Orthorhombic CoPI from first principles

The starting structure is that of CoTe2 (Pa-3), with Te replaced by equal parts of P and I in one ordered arrangement.

We optimised the atoms and lattice with plane-wave rev-vdW-DF2 in VASP, keeping the symmetry.

Computing times, on virtual CPUs of a shared server
Method | k-points | One run
rev-vdW-DF2 (VASP) | 7×4×6 | 4.6 min on 6 CPUs
One run is the wall time to compute the 12-atom cell from scratch, at fixed geometry with those k-points, plus any analysis of its bands, orbitals and charges, which differs between methods.

The density of states is a broadened average over interpolated bands, and can be 20% or more from the value at the Fermi level itself. The properties listed below are for a state with no moment on Co. The formation energy's elemental references include the I2 molecule and orthorhombic P.

The crystal is orthorhombic (Pca21). Its primitive cell in fractional coordinates:
a, b, c = 5.328, 8.171, 5.885 Å; α, β, γ = 90°, 90°, 90°
P 0.6275 0.9292 0.3485
P 0.3725 0.0708 0.8485
P 0.1275 0.0708 0.3485
P 0.8725 0.9292 0.8485
Co 0.0249 0.1454 0.9978
Co 0.9751 0.8546 0.4978
Co 0.5249 0.8546 0.9978
Co 0.4751 0.1454 0.4978
I 0.9045 0.3239 0.6538
I 0.0955 0.6761 0.1538
I 0.4045 0.6761 0.6538
I 0.5955 0.3239 0.1538

Property | rev-vdW-DF2
Formation energy (eV/atom) | −0.177
Volume per atom (Å³) | 21.35
Density of states within 0.4 eV of E_F (states/eV per atom) | 0.64

It has no band gap in rev-vdW-DF2.